Relaxed structures: La7Bi3N2

In La7Bi3N2, one Bi atom in 6 (9-fold site) was replaced by P, Fe or In. All runs used one cell of 24 atoms, in which the atoms and the lattice relaxed.

La7Bi3N2 (I4/mmm), relaxed in r2SCAN:
{"group": "I4/mmm", "cell": {"a": 5.068, "c": 27.09}, "sites": [["Bi", "2b", 0, 0, 0.5], ["Bi", "4e", 0, 0, 0.318], ["La", "2a", 0, 0, 0], ["La", "4e", 0, 0, 0.1908], ["La", "8g", 0, 0.5, 0.0899], ["N", "4e", 0, 0, 0.1013]]}

La7Bi3N2 (I4/mmm), relaxed in PBEsol:
{"group": "I4/mmm", "cell": {"a": 4.999, "c": 26.719}, "sites": [["Bi", "2b", 0, 0, 0.5], ["Bi", "4e", 0, 0, 0.3182], ["La", "2a", 0, 0, 0], ["La", "4e", 0, 0, 0.1914], ["La", "8g", 0, 0.5, 0.0901], ["N", "4e", 0, 0, 0.1005]]}

P substituting for Bi (9-fold site) in La7Bi3N2 (I4/mmm), 1 in 6, relaxed in r2SCAN (doubtful: the result may have an error that comes from the set-up or the analysis):
24
Lattice="-5.0557 5.0614 -0.0088 -5.0565 -5.0622 0.0073 2.5301 2.5098 13.3274" pbc="T T T"
Bi -2.525 -2.453 0.007
La -5.071 -2.554 2.397
La -7.6 -0.022 2.372
La -5.053 2.534 2.424
La -2.521 0.001 2.467
N -5.079 -0.007 2.679
N -5.04 5.041 2.835
Bi -2.552 -2.54 4.862
Bi -2.512 2.521 4.863
La -5.087 -0.046 5.111
La 0.026 0.067 5.265
La -7.268 2.7 8.187
La -2.841 2.699 8.193
Bi -5.054 0.001 8.468
P -5.055 4.758 8.683
N -2.529 -2.55 10.598
N -2.524 2.508 10.594
La 0.001 2.421 10.65
La -2.455 -0.013 10.839
La -2.601 5.053 10.828
La -5.057 2.551 10.993
La -7.516 2.488 13.295
La -2.601 2.478 13.292
Bi -0.009 4.947 13.263

P substituting for Bi (9-fold site) in La7Bi3N2 (I4/mmm), 1 in 6, relaxed in PBEsol (doubtful: the result may have an error that comes from the set-up or the analysis):
24
Lattice="-4.987 4.9956 -0.0081 -4.9863 -4.9949 0.007 2.4945 2.4775 13.1389" pbc="T T T"
Bi -2.495 -2.448 0.01
La -4.999 -2.519 2.377
La -7.495 -0.02 2.361
La -2.484 0.003 2.415
La -4.983 2.501 2.392
N -5.005 -0.005 2.621
N -4.976 4.977 2.778
Bi -2.514 -2.506 4.784
Bi -2.479 2.491 4.782
La -5.002 -0.036 5.055
La 0.011 0.058 5.224
La -7.194 2.655 8.064
La -2.785 2.663 8.063
Bi -4.988 0.006 8.362
P -4.987 4.694 8.559
La -0.001 2.38 10.508
N -7.482 2.479 10.474
N -2.492 2.476 10.461
La -2.409 -0.012 10.666
La -2.579 4.985 10.666
La -4.988 2.532 10.815
La -7.458 2.452 13.107
La -2.517 2.457 13.099
Bi -0.003 4.912 13.069

Fe substituting for Bi (9-fold site) in La7Bi3N2 (I4/mmm), 1 in 6, relaxed in r2SCAN:
24
Lattice="-5.0632 5.0632 0 -5.0642 -5.0642 0 2.5321 2.5321 13.4473" pbc="T T T"
N 0 0 2.262
La -5.074 -2.571 2.486
La -7.634 -0.011 2.486
La -2.493 0.01 2.486
La -5.053 2.57 2.486
N -5.064 0 2.822
Bi -2.532 -2.532 4.899
Bi -2.532 2.532 4.922
La -5.064 0 5.177
La 0 0 6.462
La -2.532 -2.532 8.262
La -2.532 2.532 8.268
Fe 0 0 8.545
Bi -5.064 0 8.555
N -2.532 -2.532 10.663
N -2.532 2.532 10.722
La -2.427 0.012 10.818
La -0.012 2.427 10.818
La -5.051 2.636 10.818
La -2.636 5.051 10.818
La -2.532 -2.532 13.266
Bi -5.064 0 13.39
Bi 0 0 13.436
La -2.532 2.532 13.39

Fe substituting for Bi (9-fold site) in La7Bi3N2 (I4/mmm), 1 in 6, relaxed in PBEsol:
24
Lattice="-4.9919 4.9919 0 -4.9942 -4.9942 0 2.4971 2.4971 13.2356" pbc="T T T"
Bi -2.497 -2.497 -0.001
N 0 0 2.273
La -5.008 -2.535 2.445
La -7.527 -0.016 2.445
La -2.459 0.014 2.445
La -4.978 2.533 2.445
N -4.993 -0.001 2.754
Bi -2.497 -2.497 4.818
Bi -2.496 2.496 4.853
La -4.993 -0.001 5.107
La 0 0 6.275
La -2.497 -2.497 8.119
La -2.496 2.496 8.143
Bi -4.993 -0.001 8.423
Fe 0 0 8.387
N -2.497 -2.497 10.486
N -2.496 2.496 10.575
La -2.397 0.008 10.665
La -0.008 2.397 10.665
La -4.984 2.595 10.665
La -2.595 4.984 10.665
La -2.497 -2.497 13.064
Bi -4.993 -0.001 13.163
La -2.496 2.496 13.182

In substituting for Bi (9-fold site) in La7Bi3N2 (I4/mmm), 1 in 6, relaxed in r2SCAN:
24
Lattice="-5.0776 5.0776 0 -5.0776 -5.0776 0 2.5388 2.5388 13.511" pbc="T T T"
Bi -2.539 -2.539 0.008
Bi -2.539 2.539 0.017
La -5.079 -2.548 2.45
La -7.626 -0.001 2.45
La -2.529 0.001 2.45
La -5.076 2.548 2.45
N -5.078 0 2.757
N 0 0 2.76
Bi -2.539 -2.539 4.898
Bi -2.539 2.539 4.9
La -5.078 0 5.167
La 0 0 5.244
La -2.539 -2.539 8.334
La -2.539 2.539 8.336
Bi -5.078 0 8.626
In 0 0 8.635
N -2.539 -2.539 10.783
N -2.539 2.539 10.792
La -2.502 0 11.02
La 0 2.502 11.02
La -5.078 2.575 11.02
La -2.575 5.078 11.02
La -2.539 -2.539 13.492
La -2.539 2.539 13.501

In substituting for Bi (9-fold site) in La7Bi3N2 (I4/mmm), 1 in 6, relaxed in PBEsol:
24
Lattice="-5.0108 5.0108 0 -5.0109 -5.0109 0 2.5054 2.5054 13.3067" pbc="T T T"
Bi -2.505 -2.505 0.006
Bi -2.505 2.505 0.015
La -5.01 -2.512 2.414
La -7.522 0.001 2.414
La -2.499 -0.001 2.414
La -5.012 2.511 2.414
N -5.011 0 2.688
N 0 0 2.705
Bi -2.505 -2.505 4.823
Bi -2.505 2.505 4.821
La -5.011 0 5.103
La 0 0 5.163
La -2.505 -2.505 8.204
La -2.505 2.505 8.204
Bi -5.011 0 8.497
In 0 0 8.512
N -2.505 -2.505 10.635
N -2.505 2.505 10.637
La -2.48 0 10.859
La -5.011 2.531 10.859
La 0 2.48 10.859
La -2.531 5.011 10.859
La -2.505 -2.505 13.286
La -2.505 2.505 13.29
